Computed properties of HfTaCo6Al4 (Pmm2)

HfTaCo6Al4 was derived from TiCo3Al2 (Pmma; itself made from CoAl by substitution) by replacing 50% of the Ti by Ta in an ordered pattern, then replacing Ti by Hf.

Method
The geometry is from PBE (our DFT code, 420 eV cutoff) under symmetry constraints. Single-point runs followed with r2SCAN (our DFT code) and rev-vdW-DF2 (VASP). Values from the machine-learned potential PET-OMat-S follow a separate relaxation.

Computing times, on virtual CPUs of a shared Intel Xeon (Granite Rapids) server
Method | k-points | One run
PBE (our DFT code) | 6×11×4 | 94 s on 16 CPUs
rev-vdW-DF2 (VASP) | 6×11×4 | not given
r2SCAN (our DFT code) | 6×11×4 | 3.7 min on 6 CPUs
PET-OMat-S | n/a | under 1 s on 1 CPU
One run is the wall time to compute the 12-atom cell from scratch, at fixed geometry with those k-points, plus any analysis of its bands, orbitals and charges, which differs between methods.

The density of states is a broadened average over interpolated bands, and can be 20% or more from the value at the Fermi level itself. The spins were started parallel, and another order may lie lower.

Structure
The crystal is orthorhombic (Pmm2). Its primitive cell in POSCAR format:
HfTaCo6Al4
1.0
0 5.8752 0
3.0012 0 0
0 0 -8.8233
Al Ta Hf Co
4 1 1 6
Direct
0.25 0 0.8281
0.75 0 0.1708
0.75 0 0.4999
0.25 0 0.5019
0.75 0 0.8277
0.25 0 0.1714
0.5061 0.5 0.994
0.9939 0.5 0.994
0.5055 0.5 0.3418
0.9945 0.5 0.3418
0.5014 0.5 0.6642
0.9986 0.5 0.6642

Stability
At 0 K, PET-OMat-S finds no imaginary vibration in a supercell of 24 atoms.

Properties
Property | Method and value
Formation energy (eV/atom) | PBE gives −0.474, PET-OMat-S gives −0.484
Spin moment per atom (μB) | PBE gives 0.24, r2SCAN gives 0.29, rev-vdW-DF2 gives 0.22
Volume per atom (Å³) | PBE gives 12.96, PET-OMat-S gives 12.93
Bulk modulus (GPa) | PET-OMat-S gives 166
Density of states within 0.4 eV of E_F (states/eV per atom) | PBE gives 0.51, r2SCAN gives 0.32, rev-vdW-DF2 gives 0.58

It has no band gap in PBE, and the states at the Fermi level are mainly Co d.